Relaxed structures: Fe5Ni

The outermost plane of Fe on both faces of a (010) film of Fe5Ni was replaced by Cr, Mn or Ru. The film has 24 atoms in its cell. They relaxed, at the in-plane lattice that an earlier step gave it.

A (010) film of Fe5Ni, about 15 Å thick ({110} on the underlying cubic axes), spin-polarized, not the ground state, relaxed in PBEsol (doubtful):
24
Lattice="4.1887 -0.0151 0 -1.349 3.9566 0 0 0 26.4344" pbc="T T F"
Fe 0 0 6.503
Fe 1.42 1.971 6.516
Ni 2.094 -0.008 7.667
Fe -0.675 1.978 7.697
Fe 0 0 8.951
Fe 1.42 1.971 8.969
Fe 2.094 -0.008 10.179
Fe -0.675 1.978 10.154
Fe 0 0 11.394
Ni 1.42 1.971 11.396
Fe 2.094 -0.008 12.611
Fe -0.675 1.978 12.626
Fe 0 0 13.809
Fe 1.42 1.971 13.823
Ni 2.094 -0.008 15.039
Fe -0.675 1.978 15.04
Fe 0 0 16.281
Fe 1.42 1.971 16.255
Fe 2.094 -0.008 17.465
Fe -0.675 1.978 17.483
Fe 0 0 18.737
Ni 1.42 1.971 18.767
Fe 2.094 -0.008 19.919
Fe -0.675 1.978 19.932

A (010) film of Fe5Ni, about 15 Å thick ({110} on the underlying cubic axes), with Mn for the outermost Fe, spin-polarized, relaxed in PBEsol (doubtful):
24
Lattice="4.1887 -0.0151 0 -1.349 3.9566 0 0 0 26.6959" pbc="T T F"
Mn 0 0 6.634
Mn 1.42 1.971 6.676
Ni 2.094 -0.008 7.843
Fe -0.675 1.978 7.897
Fe 0 0 9.134
Fe 1.42 1.971 9.099
Fe 2.094 -0.008 10.297
Fe -0.675 1.978 10.274
Ni 1.42 1.971 11.523
Fe 0 0 11.555
Fe 2.094 -0.008 12.753
Fe -0.675 1.978 12.763
Fe 0 0 13.933
Fe 1.42 1.971 13.943
Fe -0.675 1.978 15.141
Ni 2.094 -0.008 15.173
Fe 0 0 16.422
Fe 1.42 1.971 16.399
Fe 2.094 -0.008 17.597
Fe -0.675 1.978 17.562
Fe 0 0 18.799
Ni 1.42 1.971 18.853
Mn 2.094 -0.008 20.02
Mn -0.675 1.978 20.062

A (010) film of Fe5Ni, about 15 Å thick ({110} on the underlying cubic axes), with Ru for the outermost Fe, spin-polarized, relaxed in PBEsol (doubtful):
24
Lattice="4.1887 -0.0151 0 -1.349 3.9566 0 0 0 26.6959" pbc="T T F"
Ru 0 0 6.524
Ru 1.42 1.971 6.533
Ni 2.094 -0.008 7.835
Fe -0.675 1.978 7.776
Fe 0 0 9.045
Fe 1.42 1.971 9.03
Fe 2.094 -0.008 10.317
Fe -0.675 1.978 10.288
Fe 0 0 11.503
Ni 1.42 1.971 11.512
Fe 2.094 -0.008 12.733
Fe -0.675 1.978 12.742
Fe 0 0 13.954
Fe 1.42 1.971 13.963
Ni 2.094 -0.008 15.184
Fe -0.675 1.978 15.193
Fe 0 0 16.408
Fe 1.42 1.971 16.378
Fe 2.094 -0.008 17.666
Fe -0.675 1.978 17.651
Fe 0 0 18.92
Ni 1.42 1.971 18.861
Ru 2.094 -0.008 20.163
Ru -0.675 1.978 20.172
